Relaxed structures: HfTi2N3

One point defect at a time was put into HfTi2N3: N vacancy (next to 6 Ti); B interstitial. The perfect cell has 24 atoms. Its lattice was held, and the atoms relaxed.

A neutral N vacancy (next to 6 Ti) in HfTi2N3 (P-3m1), 24-atom cell, relaxed in PBE (VASP):
{"group": "P-3m1", "cell": {"a": 6.187, "c": 7.486}, "sites": [["Hf", "1b", 0, 0, 0.5], ["Hf", "3f", 0, 0.5, 0.5], ["N", "2d", "1/3", "2/3", 0.6774], ["N", "3e", 0, 0.5, 0], ["N", "6i", 0.1656, 0.3312, 0.3238], ["Ti", "2d", "1/3", "2/3", 0.1546], ["Ti", "6i", 0.1726, 0.3452, 0.8373]]}

A neutral B interstitial in HfTi2N3 (P-3m1), 24-atom cell, relaxed in PBE (VASP):
25
Lattice="6.1872 0 0 -3.0936 5.3583 0 0 0 7.4863" pbc="T T T"
N 3.094 0.058 0.011
N -1.589 2.762 0.083
N 1.589 2.762 0.083
Ti 1.602 0.957 1.205
Ti 4.585 0.957 1.205
Ti 3.094 3.55 1.209
Ti 0 3.684 1.282
N 0 1.828 2.421
N 3.094 1.829 2.435
N -1.513 4.496 2.426
N 1.513 4.496 2.426
Hf 3.094 5.33 3.558
Hf 3.094 0.058 3.783
Hf -1.553 2.698 3.766
Hf 1.553 2.698 3.766
N 0 3.651 5.015
N 3.094 3.585 5.065
N 1.317 0.903 5.169
N 4.87 0.903 5.169
B 0 0.419 5.824
Ti 3.094 1.833 6.329
Ti -1.438 4.416 6.324
Ti 1.438 4.416 6.324
Ti 0 2.279 6.477
N 0 0.159 7.305
